Relaxed structures: Pb

In pure Pb, a fraction x of the Pb atoms was replaced by Ag. Every composition used one cell of 4 atoms, and the atoms and the lattice relaxed.

Pb (Im-3m), relaxed in r2SCAN (VASP):
{"group": "Im-3m", "cell": {"a": 3.966}, "sites": [["Pb", "2a", 0, 0, 0]]}

Pb (Im-3m), relaxed in PBEsol (VASP):
{"group": "Im-3m", "cell": {"a": 3.915}, "sites": [["Pb", "2a", 0, 0, 0]]}

Pb (Im-3m), relaxed in rSCAN (GPAW):
{"group": "Im-3m", "cell": {"a": 3.964}, "sites": [["Pb", "2a", 0, 0, 0]]}

Pb (Im-3m), relaxed in LDA (SIESTA):
{"group": "Im-3m", "cell": {"a": 3.896}, "sites": [["Pb", "2a", 0, 0, 0]]}

AgPb3 (Fm-3m), unstable to distortion according to a learned potential, relaxed in PBE (GPAW):
{"group": "Fm-3m", "cell": {"a": 7.691}, "sites": [["Ag", "4a", 0, 0, 0], ["Pb", "4b", 0, 0, 0.5], ["Pb", "8c", 0.25, 0.25, 0.25]]}

AgPb3 (Fm-3m), unstable to distortion according to a learned potential, relaxed in PBEsol (VASP):
{"group": "Fm-3m", "cell": {"a": 7.524}, "sites": [["Ag", "4a", 0, 0, 0], ["Pb", "4b", 0, 0, 0.5], ["Pb", "8c", 0.25, 0.25, 0.25]]}

AgPb3 (Fm-3m), unstable to distortion according to a learned potential, relaxed in rSCAN (GPAW):
{"group": "Fm-3m", "cell": {"a": 7.627}, "sites": [["Ag", "4a", 0, 0, 0], ["Pb", "4b", 0, 0, 0.5], ["Pb", "8c", 0.25, 0.25, 0.25]]}

AgPb3 (Fm-3m), unstable to distortion according to a learned potential, relaxed in LDA (SIESTA):
{"group": "Fm-3m", "cell": {"a": 7.468}, "sites": [["Ag", "4a", 0, 0, 0], ["Pb", "4b", 0, 0, 0.5], ["Pb", "8c", 0.25, 0.25, 0.25]]}

AgPb (Pm-3m), relaxed in r2SCAN (VASP):
{"group": "Pm-3m", "cell": {"a": 3.627}, "sites": [["Ag", "1a", 0, 0, 0], ["Pb", "1b", 0.5, 0.5, 0.5]]}

AgPb (Pm-3m), relaxed in PBEsol (VASP):
{"group": "Pm-3m", "cell": {"a": 3.577}, "sites": [["Ag", "1a", 0, 0, 0], ["Pb", "1b", 0.5, 0.5, 0.5]]}

AgPb (Pm-3m), relaxed in rSCAN (GPAW):
{"group": "Pm-3m", "cell": {"a": 3.622}, "sites": [["Ag", "1a", 0, 0, 0], ["Pb", "1b", 0.5, 0.5, 0.5]]}

AgPb (Pm-3m), relaxed in LDA (SIESTA):
{"group": "Pm-3m", "cell": {"a": 3.545}, "sites": [["Ag", "1a", 0, 0, 0], ["Pb", "1b", 0.5, 0.5, 0.5]]}

Ag3Pb (Fm-3m), unstable to distortion according to a learned potential, relaxed in PBE (GPAW):
{"group": "Fm-3m", "cell": {"a": 6.925}, "sites": [["Ag", "4b", 0, 0, 0.5], ["Ag", "8c", 0.25, 0.25, 0.25], ["Pb", "4a", 0, 0, 0]]}

Ag3Pb (Fm-3m), unstable to distortion according to a learned potential, relaxed in PBEsol (VASP):
{"group": "Fm-3m", "cell": {"a": 6.757}, "sites": [["Ag", "4b", 0, 0, 0.5], ["Ag", "8c", 0.25, 0.25, 0.25], ["Pb", "4a", 0, 0, 0]]}

Ag3Pb (Fm-3m), unstable to distortion according to a learned potential, relaxed in rSCAN (GPAW):
{"group": "Fm-3m", "cell": {"a": 6.849}, "sites": [["Ag", "4b", 0, 0, 0.5], ["Ag", "8c", 0.25, 0.25, 0.25], ["Pb", "4a", 0, 0, 0]]}

Ag3Pb (Fm-3m), unstable to distortion according to a learned potential, relaxed in LDA (SIESTA):
{"group": "Fm-3m", "cell": {"a": 6.704}, "sites": [["Ag", "4b", 0, 0, 0.5], ["Ag", "8c", 0.25, 0.25, 0.25], ["Pb", "4a", 0, 0, 0]]}
